Relaxed structures: In3Ga2P3Sb2

In In3Ga2P3Sb2, every Sb atom was replaced by As or Bi. Each began in the structure of In3Ga2P3Sb2, and the atoms and the lattice relaxed within its symmetry.

In3Ga2P3Sb2 (R3m), relaxed in PBEsol:
{"group": "R3m", "cell": {"a": 4.203, "c": 52.194}, "sites": [["Ga", "3a", 0, 0, 0.605], ["Ga", "3a", 0, 0, 0.9956], ["In", "3a", 0, 0, 0.2108], ["In", "3a", 0, 0, 0.3899], ["In", "3a", 0, 0, 0.8007], ["P", "3a", 0, 0, 0.041], ["P", "3a", 0, 0, 0.2592], ["P", "3a", 0, 0, 0.6503], ["Sb", "3a", 0, 0, 0.4438], ["Sb", "3a", 0, 0, 0.8537]]}

In3Ga2P3As2 (R3m), relaxed in PBEsol:
{"group": "R3m", "cell": {"a": 4.086, "c": 50.422}, "sites": [["As", "3a", 0, 0, 0.4468], ["As", "3a", 0, 0, 0.852], ["Ga", "3a", 0, 0, 0.6032], ["Ga", "3a", 0, 0, 0.9972], ["In", "3a", 0, 0, 0.2056], ["In", "3a", 0, 0, 0.3949], ["In", "3a", 0, 0, 0.8003], ["P", "3a", 0, 0, 0.0439], ["P", "3a", 0, 0, 0.256], ["P", "3a", 0, 0, 0.6501]]}

In3Ga2P3As2 (R3m), relaxed in r2SCAN:
{"group": "R3m", "cell": {"a": 4.101, "c": 50.595}, "sites": [["As", "3a", 0, 0, 0.148], ["As", "3a", 0, 0, 0.5532], ["Ga", "3a", 0, 0, 0.0027], ["Ga", "3a", 0, 0, 0.3967], ["In", "3a", 0, 0, 0.1998], ["In", "3a", 0, 0, 0.605], ["In", "3a", 0, 0, 0.7946], ["P", "3a", 0, 0, 0.3499], ["P", "3a", 0, 0, 0.7441], ["P", "3a", 0, 0, 0.956]]}

In3Ga2P3As2 (R3m), relaxed in HSE06:
{"group": "R3m", "cell": {"a": 4.104, "c": 50.596}, "sites": [["As", "3a", 0, 0, 0.148], ["As", "3a", 0, 0, 0.5531], ["Ga", "3a", 0, 0, 0.0026], ["Ga", "3a", 0, 0, 0.3968], ["In", "3a", 0, 0, 0.1998], ["In", "3a", 0, 0, 0.605], ["In", "3a", 0, 0, 0.7947], ["P", "3a", 0, 0, 0.3499], ["P", "3a", 0, 0, 0.7442], ["P", "3a", 0, 0, 0.9559]]}

In3Ga2P3Bi2 (R3m), unstable to distortion according to a learned potential, relaxed in r2SCAN:
{"group": "R3m", "cell": {"a": 3.96, "c": 62.551}, "sites": [["Bi", "3a", 0, 0, 0.4281], ["Bi", "3a", 0, 0, 0.8636], ["Ga", "3a", 0, 0, 0.6115], ["Ga", "3a", 0, 0, 0.9946], ["In", "3a", 0, 0, 0.2256], ["In", "3a", 0, 0, 0.3815], ["In", "3a", 0, 0, 0.7975], ["P", "3a", 0, 0, 0.0322], ["P", "3a", 0, 0, 0.266], ["P", "3a", 0, 0, 0.6492]]}

In3Ga2P3Bi2 (R3m), unstable to distortion according to a learned potential, relaxed in HSE06:
{"group": "R3m", "cell": {"a": 3.955, "c": 62.807}, "sites": [["Bi", "3a", 0, 0, 0.4277], ["Bi", "3a", 0, 0, 0.8639], ["Ga", "3a", 0, 0, 0.6116], ["Ga", "3a", 0, 0, 0.9947], ["In", "3a", 0, 0, 0.2258], ["In", "3a", 0, 0, 0.3814], ["In", "3a", 0, 0, 0.7976], ["P", "3a", 0, 0, 0.0321], ["P", "3a", 0, 0, 0.266], ["P", "3a", 0, 0, 0.6492]]}

In3Ga2P3Bi2 (R3m), held on the lattice of In3Ga2P3Sb2, relaxed in PBEsol:
{"group": "R3m", "cell": {"a": 4.203, "c": 52.222}, "sites": [["Bi", "3a", 0, 0, 0.4418], ["Bi", "3a", 0, 0, 0.8544], ["Ga", "3a", 0, 0, 0.606], ["Ga", "3a", 0, 0, 0.9944], ["In", "3a", 0, 0, 0.2138], ["In", "3a", 0, 0, 0.387], ["In", "3a", 0, 0, 0.8008], ["P", "3a", 0, 0, 0.0395], ["P", "3a", 0, 0, 0.2614], ["P", "3a", 0, 0, 0.6508]]}

In3Ga2P3Bi2 (R3m), held on the lattice of In3Ga2P3Sb2, relaxed in r2SCAN:
{"group": "R3m", "cell": {"a": 4.225, "c": 52.454}, "sites": [["Bi", "3a", 0, 0, 0.1457], ["Bi", "3a", 0, 0, 0.5578], ["Ga", "3a", 0, 0, 0.0053], ["Ga", "3a", 0, 0, 0.394], ["In", "3a", 0, 0, 0.1992], ["In", "3a", 0, 0, 0.6126], ["In", "3a", 0, 0, 0.7867], ["P", "3a", 0, 0, 0.3494], ["P", "3a", 0, 0, 0.739], ["P", "3a", 0, 0, 0.9603]]}

In3Ga2P3Bi2 (R3m), held on the lattice of In3Ga2P3Sb2, relaxed in HSE06:
{"group": "R3m", "cell": {"a": 4.224, "c": 52.42}, "sites": [["Bi", "3a", 0, 0, 0.1457], ["Bi", "3a", 0, 0, 0.5575], ["Ga", "3a", 0, 0, 0.0051], ["Ga", "3a", 0, 0, 0.3943], ["In", "3a", 0, 0, 0.1993], ["In", "3a", 0, 0, 0.6122], ["In", "3a", 0, 0, 0.7871], ["P", "3a", 0, 0, 0.3494], ["P", "3a", 0, 0, 0.7394], ["P", "3a", 0, 0, 0.96]]}
